Relaxed structures: Ba3La3YO9

In Ba3La3YO9, every Y atom was replaced by In, Er or Lu. Each began in the structure of Ba3La3YO9, and the atoms and the lattice relaxed within its symmetry.

Ba3La3YO9 (R3), relaxed in PBEsol (VASP):
{"group": "R3", "cell": {"a": 6.228, "c": 26.657}, "sites": [["Ba", "3a", 0, 0, 0.003], ["Ba", "3a", 0, 0, 0.4398], ["Ba", "3a", 0, 0, 0.8348], ["La", "3a", 0, 0, 0.1348], ["La", "3a", 0, 0, 0.2618], ["La", "3a", 0, 0, 0.6985], ["O", "9b", 0.0074, 0.4079, 0.4182], ["O", "9b", 0.0701, 0.7052, 0.2999], ["O", "9b", 0.0981, 0.7601, 0.1921], ["Y", "3a", 0, 0, 0.5737]]}

Ba3La3InO9 (R3), relaxed in r2SCAN (VASP):
{"group": "R3", "cell": {"a": 6.246, "c": 26.674}, "sites": [["Ba", "3a", 0, 0, 0.1626], ["Ba", "3a", 0, 0, 0.5576], ["Ba", "3a", 0, 0, 0.9974], ["In", "3a", 0, 0, 0.4257], ["La", "3a", 0, 0, 0.3023], ["La", "3a", 0, 0, 0.739], ["La", "3a", 0, 0, 0.8656], ["O", "9b", 0.0078, 0.5493, 0.1408], ["O", "9b", 0.0297, 0.7334, 0.3686], ["O", "9b", 0.0781, 0.342, 0.915]]}

Ba3La3LuO9 (R3), relaxed in r2SCAN (VASP):
{"group": "R3", "cell": {"a": 6.261, "c": 26.784}, "sites": [["Ba", "3a", 0, 0, 0.0025], ["Ba", "3a", 0, 0, 0.4406], ["Ba", "3a", 0, 0, 0.8357], ["La", "3a", 0, 0, 0.1347], ["La", "3a", 0, 0, 0.2615], ["La", "3a", 0, 0, 0.6982], ["Lu", "3a", 0, 0, 0.5738], ["O", "9b", 0.0083, 0.411, 0.4185], ["O", "9b", 0.071, 0.7026, 0.2989], ["O", "9b", 0.1147, 0.7735, 0.1926]]}
